Relaxed structures: WGeSi

In WGeSi, one Ge atom in 9 was replaced by In or Sb. All runs used one cell of 27 atoms, in which the atoms and the lattice relaxed.

Sb substituting for Ge in WGeSi (I4mm), 1 in 9, relaxed in PBEsol (VASP):
{"group": "I4mm", "cell": {"a": 9.816, "c": 8.087}, "sites": [["Ge", "8c", 0.167, 0.167, 0.1655], ["Ge", "8d", 0, 0.3345, 0.6652], ["Sb", "2a", 0, 0, 0.6687], ["Si", "2a", 0, 0, 0.3301], ["Si", "8c", 0.1704, 0.1704, 0.8421], ["Si", "8d", 0, 0.334, 0.3373], ["W", "2a", 0, 0, 0.0017], ["W", "8c", 0.1679, 0.1679, 0.4939], ["W", "8d", 0, 0.3336, 0.9958]]}
